LiHgBi (Cmcm)

LiHgBi was modelled from CuZnBi (Cmcm) by replacing Cu by Li, then replacing Zn by Hg.

Structure relaxed by r2SCAN+rVV10 in the program VASP.

Computing times, on virtual CPUs of a shared AMD EPYC server
Method | k-points | One run
r2SCAN+rVV10 (VASP) | 13×9×13 | 5.9 min on 16 CPUs
OFR2 (VASP) | 13×9×13 | 22 min on 12 CPUs
HSE06 (VASP) | 10×8×10 | 2.4 h on 16 CPUs
One run is the wall time to compute the 6-atom cell from scratch, at fixed geometry with those k-points, plus any analysis of its bands, orbitals and charges, which differs between methods. HSE06 (VASP) takes its exact exchange from every second k-point along each axis.

A machine-learned potential finds that this structure, once disturbed, distorts and gains at least 17 meV per atom. The density of states is a broadened average over interpolated bands, and can be 20% or more from the value at the Fermi level itself.

The crystal is orthorhombic (Cmcm). Its primitive cell in extended XYZ format, in Å:
6
Lattice="3.1613 0 0 0 0 4.628 1.5806 -9.5656 0" pbc="T T T"
Li 1.581 -8.649 3.471
Li 3.161 -0.917 1.157
Hg 1.581 -1.501 3.471
Hg 3.161 -8.064 1.157
Bi 3.161 -6.029 3.471
Bi 1.581 -3.536 1.157

Property | r2SCAN+rVV10
Formation energy (eV/atom) | −0.192
Volume per atom (Å³) | 23.32
Density of states at E_F (states/eV per atom) | 0.38

It has no band gap in r2SCAN+rVV10, and the states at the Fermi level are mainly Bi p and Hg p. It has none in HSE06 either.